Relaxed structures: TaC

In TaC, every Ta atom was replaced by Ti, Nb, Mo or Sn. Each began in the structure of TaC, and the atoms and the lattice relaxed within its symmetry.

MoC (F-43m), held on the lattice of TaC, relaxed in PBEsol (GPAW):
{"group": "F-43m", "cell": {"a": 4.795}, "sites": [["C", "4a", 0, 0, 0], ["Mo", "4c", 0.25, 0.25, 0.25]]}
